Tetragonal CrFeSe2 from first principles

This crystal was derived from MnFeSe2 (P-4m2; itself made from FeSe by substitution) by replacing Mn by Cr.

The geometry is from rev-vdW-DF2 (VASP, 500 eV cutoff) under symmetry constraints. Single-point runs followed with all-electron LDA (FLEUR).

Computing times, on virtual CPUs of a shared server
Method | k-points | One run
rev-vdW-DF2 (VASP) | 10×10×6 | not given
LDA (FLEUR) | 10×10×6 | 17 min on 4 CPUs
One run is the wall time to compute the 4-atom cell from scratch, at fixed geometry with those k-points, plus any analysis of its bands, orbitals and charges, which differs between methods.

The density of states is a broadened average over interpolated bands, and can be 20% or more from the value at the Fermi level itself. The Fermi velocity is from interpolated bands, which at times puts it 10 to 20% too low. Bulk CrFeSe2 was computed with parallel spins. At its relaxed geometry under rev-vdW-DF2, one antiparallel start ends within 15 meV per magnetic atom, so the true order is left open.

Formation energy (eV/atom): rev-vdW-DF2 gives −0.276
Spin moment per atom (μB): rev-vdW-DF2 gives 0.64, LDA gives 0.61
Volume per atom (Å³): rev-vdW-DF2 gives 18.69
Density of states at E_F (states/eV per atom): rev-vdW-DF2 gives 0.51, LDA gives 0.64
Mean Fermi velocity (10⁵ m/s): rev-vdW-DF2 gives 2.8, LDA gives 2.4

It has no band gap in rev-vdW-DF2, and the states at the Fermi level are mainly Cr d and Fe d.

data_CrFeSe2
_symmetry_space_group_name_H-M 'P-4m2'
_symmetry_Int_Tables_number 115
_cell_length_a 3.583
_cell_length_b 3.583
_cell_length_c 5.823
_cell_angle_alpha 90
_cell_angle_beta 90
_cell_angle_gamma 90
loop_
_atom_site_label
_atom_site_fract_x
_atom_site_fract_y
_atom_site_fract_z
Cr1 0 0 0
Fe1 0.5 0.5 0
Se1 0.5 0 0.2705